Relaxed structures: WAl12

In WAl12, one Al atom in 48 was replaced by Li or Cu. All runs used one cell of 52 atoms, in which the atoms and the lattice relaxed.

Li substituting for Al in WAl12 (Im-3), 1 in 48, relaxed in r2SCAN:
52
Lattice="7.5537 -0.0046 7.5311 -7.5537 0.0046 7.5311 0.0046 -7.5445 7.5311" pbc="T T T"
Al -1.395 -0.004 2.303
Al -1.395 -0.004 5.228
Al -0.003 -5.223 6.101
Al -0.03 -2.318 6.142
Al -5.244 -1.409 7.544
Al -2.328 -1.409 7.547
Al 2.31 -1.414 7.519
Al 5.226 -1.414 7.516
Al 0.01 -5.224 8.924
Al 0.006 -2.313 8.944
Al -5.186 -3.763 9.037
Al -2.352 -3.78 8.983
Al 2.37 -3.771 8.964
Al 5.187 -3.783 8.985
Al 1.423 -7.515 9.83
Al -3.757 -6.099 9.882
Al 3.782 -6.089 9.878
Al -3.805 -1.482 9.918
Al 3.786 -1.456 9.889
Al -1.427 -0.003 9.853
Al -1.436 -5.198 11.297
Al 1.455 -5.163 11.297
Al 6.091 -5.179 11.297
Al -6.055 -5.149 11.297
W -3.711 -3.813 11.297
W 3.768 -3.775 11.297
Li -6.13 -2.377 11.297
Al -1.45 -2.369 11.297
Al 1.464 -2.361 11.297
Al 6.084 -2.364 11.297
Al -3.757 -6.099 12.711
Al 3.782 -6.089 12.715
Al -3.805 -1.482 12.675
Al 3.786 -1.456 12.705
Al -1.427 -0.003 12.74
Al 1.423 -7.515 12.763
Al -5.186 -3.763 13.556
Al -2.352 -3.78 13.611
Al 2.37 -3.771 13.629
Al 5.187 -3.783 13.608
Al 0.006 -2.313 13.65
Al 0.01 -5.224 13.669
W 0.002 -7.541 15.081
Al -5.233 -6.121 15.05
Al -2.308 -6.128 15.065
Al 2.32 -6.126 15.074
Al 5.246 -6.133 15.059
Al -0.003 -5.223 16.493
Al -0.03 -2.318 16.451
Al 1.415 -7.537 17.387
Al 1.415 -7.537 20.269
W 0.002 -7.541 22.575

Li substituting for Al in WAl12 (Im-3), 1 in 48, relaxed in PBEsol:
52
Lattice="7.5496 -0.0045 7.5289 -7.5496 0.0045 7.5289 0.0045 -7.5414 7.5289" pbc="T T T"
Al -1.387 -0.004 2.314
Al -1.387 -0.004 5.214
Al -0.005 -5.212 6.114
Al -0.023 -2.327 6.142
Al -5.229 -1.396 7.54
Al -2.336 -1.4 7.543
Al 2.32 -1.4 7.518
Al 5.213 -1.404 7.515
Al 0.012 -5.213 8.914
Al 2.381 -3.769 8.95
Al 0.007 -2.324 8.929
Al -5.176 -3.757 9.029
Al -2.363 -3.779 8.967
Al 5.177 -3.781 8.973
Al 1.409 -7.521 9.847
Al -3.759 -6.105 9.891
Al 3.779 -6.099 9.888
Al -3.807 -1.472 9.925
Al 3.785 -1.445 9.896
Al -1.417 -0.006 9.858
Al -1.424 -5.185 11.293
Al 1.447 -5.152 11.293
Al 6.1 -5.169 11.293
Al -6.074 -5.118 11.293
W -3.707 -3.811 11.293
W 3.769 -3.772 11.293
Li -6.132 -2.381 11.293
Al -1.438 -2.378 11.293
Al 1.455 -2.368 11.293
Al 6.104 -2.377 11.293
Al 1.409 -7.521 12.74
Al -3.759 -6.105 12.696
Al 3.779 -6.099 12.699
Al -3.807 -1.472 12.662
Al 3.785 -1.445 12.691
Al -1.417 -0.006 12.729
Al -5.176 -3.757 13.558
Al -2.363 -3.779 13.62
Al 2.381 -3.769 13.637
Al 5.177 -3.781 13.614
Al 0.012 -5.213 13.673
Al 0.007 -2.324 13.658
Al -5.221 -6.129 15.047
W 0.002 -7.538 15.074
Al -2.32 -6.138 15.06
Al 2.329 -6.133 15.069
Al 5.23 -6.142 15.055
Al -0.023 -2.327 16.445
Al -0.005 -5.212 16.473
Al 1.402 -7.529 17.393
Al 1.402 -7.529 20.252
W 0.002 -7.538 22.571

Li substituting for Al in WAl12 (Im-3), 1 in 48, relaxed in HSE06:
52
Lattice="7.5662 -0.0052 7.5466 -7.5662 0.0052 7.5466 0.0052 -7.5589 7.5466" pbc="T T T"
Al -1.389 -0.003 2.312
Al -1.389 -0.003 5.235
Al -0.006 -5.228 6.122
Al -0.03 -2.328 6.161
Al 2.32 -1.408 7.534
Al 5.225 -1.41 7.53
Al -5.246 -1.403 7.559
Al -2.341 -1.404 7.564
Al 0.012 -5.226 8.932
Al -2.365 -3.789 8.994
Al 2.385 -3.778 8.972
Al 5.19 -3.794 8.998
Al 0.007 -2.324 8.953
Al -5.188 -3.767 9.058
Al 1.419 -7.524 9.853
Al -3.764 -6.116 9.912
Al 3.791 -6.109 9.906
Al -3.818 -1.482 9.949
Al 3.795 -1.454 9.918
Al -1.423 -0.007 9.879
Al -1.432 -5.202 11.32
Al 1.453 -5.161 11.32
Al 6.107 -5.184 11.32
Al -6.078 -5.132 11.32
W -3.711 -3.823 11.32
W 3.777 -3.782 11.32
Li -6.139 -2.387 11.32
Al -1.445 -2.385 11.32
Al 1.463 -2.372 11.32
Al 6.11 -2.38 11.32
Al -3.764 -6.116 12.728
Al 3.791 -6.109 12.734
Al -3.818 -1.482 12.691
Al 3.795 -1.454 12.722
Al 1.419 -7.524 12.786
Al -1.423 -0.007 12.761
Al -5.188 -3.767 13.582
Al -2.365 -3.789 13.646
Al 5.19 -3.794 13.642
Al 0.012 -5.226 13.708
Al 2.385 -3.778 13.667
Al 0.007 -2.324 13.686
W 0.002 -7.556 15.113
Al 5.248 -6.154 15.091
Al -5.234 -6.14 15.079
Al -2.318 -6.149 15.095
Al 2.332 -6.146 15.107
Al -0.006 -5.228 16.517
Al -0.03 -2.328 16.479
Al 1.407 -7.548 17.432
Al 1.407 -7.548 20.301
W 0.002 -7.556 22.62

Li substituting for Al in WAl12 (Im-3), 1 in 48, relaxed in HISS:
52
Lattice="7.5455 -0.0045 7.526 -7.5455 0.0045 7.526 0.0045 -7.5365 7.526" pbc="T T T"
Al -1.384 -0.004 2.302
Al -1.384 -0.004 5.224
Al -0.006 -5.214 6.105
Al -0.033 -2.32 6.149
Al -5.234 -1.4 7.538
Al -2.334 -1.399 7.544
Al 2.312 -1.404 7.514
Al 5.211 -1.403 7.508
Al 0.011 -5.21 8.905
Al 2.378 -3.767 8.949
Al 0.007 -2.316 8.93
Al -5.172 -3.758 9.033
Al -2.36 -3.778 8.971
Al 5.174 -3.783 8.975
Al 1.415 -7.495 9.819
Al -3.754 -6.097 9.886
Al 3.781 -6.089 9.879
Al -3.806 -1.48 9.922
Al 3.784 -1.451 9.891
Al -1.418 -0.007 9.851
Al -1.431 -5.186 11.289
Al 6.088 -5.168 11.289
Al -6.059 -5.118 11.289
Al 1.448 -5.144 11.289
W -3.701 -3.813 11.289
W 3.765 -3.772 11.289
Li -6.122 -2.381 11.289
Al -1.442 -2.381 11.289
Al 1.461 -2.366 11.289
Al 6.087 -2.373 11.289
Al -3.754 -6.097 12.692
Al 3.781 -6.089 12.699
Al -3.806 -1.48 12.656
Al 3.784 -1.451 12.686
Al -1.418 -0.007 12.727
Al 1.415 -7.495 12.759
Al -5.172 -3.758 13.544
Al -2.36 -3.778 13.607
Al 2.378 -3.767 13.629
Al 5.174 -3.783 13.603
Al 0.007 -2.316 13.648
Al 0.011 -5.21 13.673
Al -5.221 -6.124 15.036
W 0.002 -7.534 15.073
Al -2.31 -6.131 15.054
Al 2.324 -6.129 15.068
Al 5.236 -6.136 15.05
Al -0.033 -2.32 16.429
Al -0.006 -5.214 16.473
Al 1.402 -7.526 17.383
Al 1.402 -7.526 20.247
W 0.002 -7.534 22.557

Cu substituting for Al in WAl12 (Im-3), 1 in 48, relaxed in r2SCAN:
52
Lattice="7.5426 -0.0087 7.5153 -7.5426 0.0087 7.5153 0.0087 -7.5253 7.5153" pbc="T T T"
Al 1.4 -0.042 2.343
Cu 1.462 -2.289 3.758
Al 1.4 -0.042 5.172
Al 0.002 -5.215 6.11
Al 0.025 -2.3 6.056
Al -5.223 -1.397 7.514
Al -2.309 -1.412 7.516
Al 2.32 -1.406 7.517
Al 5.233 -1.421 7.515
W -7.539 0.005 7.517
W 0.003 -0.004 7.513
Al 0.017 -5.226 8.923
Al 0.01 -2.32 8.901
Al -2.354 -3.768 8.961
Al 2.375 -3.772 8.954
Al 5.199 -3.767 8.976
Al -5.188 -3.73 9.024
Al -1.414 -7.519 9.818
Al -1.415 -0.012 9.822
Al -3.773 -6.064 9.872
Al 3.774 -6.096 9.865
Al -3.802 -1.466 9.894
Al 3.771 -1.454 9.874
Al -1.438 -5.175 11.273
Al 1.463 -5.18 11.273
Al 6.078 -5.191 11.273
Al -6.111 -5.04 11.273
W -3.718 -3.778 11.273
W 3.773 -3.771 11.273
Al -1.447 -2.357 11.273
Al 1.453 -2.367 11.273
Al 6.121 -2.36 11.273
Al -1.414 -7.519 12.728
Al -3.773 -6.064 12.674
Al 3.774 -6.096 12.681
Al -3.802 -1.466 12.652
Al 3.771 -1.454 12.672
Al -1.415 -0.012 12.724
Al -5.188 -3.73 13.522
Al 0.017 -5.226 13.623
Al -2.354 -3.768 13.585
Al 2.375 -3.772 13.592
Al 5.199 -3.767 13.57
Al 0.01 -2.32 13.645
Al -5.223 -6.109 15.028
Al -2.308 -6.118 15.033
Al 2.319 -6.118 15.033
Al 5.235 -6.127 15.028
Al 0.002 -5.215 16.436
Al 0.025 -2.3 16.49
Al 1.412 -7.509 17.353
Al 1.412 -7.509 20.224

Cu substituting for Al in WAl12 (Im-3), 1 in 48, relaxed in PBEsol:
52
Lattice="7.5377 -0.0076 7.5164 -7.5377 0.0076 7.5164 0.0076 -7.5214 7.5164" pbc="T T T"
Al 1.386 -0.048 2.355
Al -1.389 -2.367 3.758
Cu 1.446 -2.301 3.758
Al 1.386 -0.048 5.161
Al -0.001 -5.201 6.125
Al 0.028 -2.311 6.067
Al -5.208 -1.386 7.512
Al -2.318 -1.402 7.517
Al 2.33 -1.394 7.521
Al 5.219 -1.41 7.516
W -7.534 0.003 7.519
W 0.004 -0.004 7.514
Al 0.017 -5.214 8.916
Al 2.386 -3.769 8.943
Al 0.01 -2.331 8.891
Al -2.364 -3.767 8.95
Al 5.186 -3.763 8.968
Al -5.175 -3.727 9.014
Al -1.404 -7.517 9.831
Al -1.406 -0.014 9.832
Al -3.774 -6.07 9.884
Al 3.769 -6.105 9.876
Al -3.804 -1.458 9.904
Al 3.772 -1.442 9.886
Al -1.427 -5.161 11.275
Al 1.454 -5.168 11.275
Al 6.082 -5.181 11.275
Al -6.132 -5.002 11.275
W -3.716 -3.775 11.275
W 3.773 -3.768 11.275
Al -1.436 -2.365 11.275
Al 1.442 -2.374 11.275
Al -3.804 -1.458 12.645
Al -1.404 -7.517 12.718
Al -3.774 -6.07 12.665
Al 3.769 -6.105 12.673
Al 3.772 -1.442 12.663
Al -1.406 -0.014 12.718
Al -5.175 -3.727 13.535
Al 0.017 -5.214 13.633
Al -2.364 -3.767 13.599
Al 2.386 -3.769 13.606
Al 5.186 -3.763 13.582
Al 0.01 -2.331 13.659
Al -5.21 -6.116 15.03
Al -2.319 -6.125 15.034
Al 2.328 -6.124 15.035
Al 5.218 -6.133 15.031
Al -0.001 -5.201 16.425
Al 0.028 -2.311 16.482
Al 1.399 -7.499 17.367
Al 1.399 -7.499 20.215

Cu substituting for Al in WAl12 (Im-3), 1 in 48, relaxed in HSE06:
52
Lattice="7.5601 -0.0098 7.5321 -7.5601 0.0098 7.5321 0.0098 -7.5425 7.5321" pbc="T T T"
Al 1.395 -0.034 2.348
Cu 1.442 -2.318 3.766
Al 1.395 -0.034 5.184
Al 0.001 -5.22 6.13
Al 0.016 -2.311 6.09
Al -5.23 -1.392 7.532
Al -2.323 -1.406 7.536
Al 2.33 -1.401 7.532
Al 5.237 -1.416 7.528
W -7.558 0.007 7.531
W 0.003 -0.003 7.533
Al 0.019 -5.23 8.932
Al 0.011 -2.331 8.914
Al -2.366 -3.778 8.973
Al 2.391 -3.78 8.963
Al 5.202 -3.778 8.99
Al -5.189 -3.738 9.044
Al -1.405 -7.537 9.845
Al -3.777 -6.086 9.902
Al 3.785 -6.117 9.894
Al -3.814 -1.467 9.926
Al 3.782 -1.451 9.904
Al -1.412 -0.012 9.85
Al -1.432 -5.178 11.298
Al 1.461 -5.178 11.298
Al 6.098 -5.193 11.298
Al -6.128 -5.038 11.298
W -3.716 -3.792 11.298
W 3.782 -3.78 11.298
Al -1.443 -2.371 11.298
Al 1.453 -2.38 11.298
Al 6.145 -2.375 11.298
Al -3.777 -6.086 12.695
Al 3.785 -6.117 12.703
Al -3.814 -1.467 12.67
Al 3.782 -1.451 12.692
Al -1.412 -0.012 12.746
Al -1.405 -7.537 12.751
Al -2.366 -3.778 13.623
Al 2.391 -3.78 13.633
Al 5.202 -3.778 13.606
Al -5.189 -3.738 13.553
Al 0.019 -5.23 13.665
Al 0.011 -2.331 13.682
Al -5.228 -6.13 15.059
Al -2.318 -6.139 15.067
Al 2.332 -6.14 15.069
Al 5.242 -6.149 15.062
Al 0.001 -5.22 16.467
Al 0.016 -2.311 16.506
Al 1.408 -7.524 17.398
Al 1.408 -7.524 20.263

Cu substituting for Al in WAl12 (Im-3), 1 in 48, relaxed in HISS:
52
Lattice="7.5396 -0.0102 7.5096 -7.5396 0.0102 7.5096 0.0102 -7.5209 7.5096" pbc="T T T"
Al 1.391 -0.031 2.338
Cu 1.442 -2.316 3.755
Al 1.391 -0.031 5.172
Al 0.001 -5.206 6.111
Al 0.014 -2.303 6.075
Al -5.218 -1.386 7.51
Al -2.315 -1.4 7.514
Al 2.322 -1.397 7.509
Al 5.224 -1.41 7.505
W 0.002 -0.003 7.511
Al 0.019 -5.216 8.903
Al -2.361 -3.767 8.948
Al 2.386 -3.769 8.938
Al 0.011 -2.323 8.887
Al 5.186 -3.768 8.965
Al -5.173 -3.727 9.018
Al -1.4 -7.515 9.814
Al -1.406 -0.012 9.82
Al -3.766 -6.067 9.873
Al 3.776 -6.098 9.865
Al -3.802 -1.465 9.897
Al 3.772 -1.449 9.875
Al -1.429 -5.163 11.264
Al 1.458 -5.162 11.264
Al 6.08 -5.177 11.264
Al -6.107 -5.025 11.264
W -3.705 -3.781 11.264
W 3.771 -3.769 11.264
Al -1.441 -2.366 11.264
Al 1.45 -2.374 11.264
Al 6.122 -2.369 11.264
Al -3.802 -1.465 12.632
Al -1.4 -7.515 12.715
Al -3.766 -6.067 12.656
Al 3.776 -6.098 12.664
Al 3.772 -1.449 12.654
Al -1.406 -0.012 12.709
Al -5.173 -3.727 13.511
Al 0.019 -5.216 13.626
Al -2.361 -3.767 13.581
Al 2.386 -3.769 13.591
Al 5.186 -3.768 13.564
Al 0.011 -2.323 13.641
Al -5.215 -6.114 15.014
Al -2.309 -6.123 15.022
Al 2.325 -6.124 15.024
Al 5.23 -6.133 15.017
W 0.002 -0.003 15.018
Al 0.001 -5.206 16.417
Al 0.014 -2.303 16.454
Al 1.404 -7.504 17.344
Al 1.404 -7.504 20.204
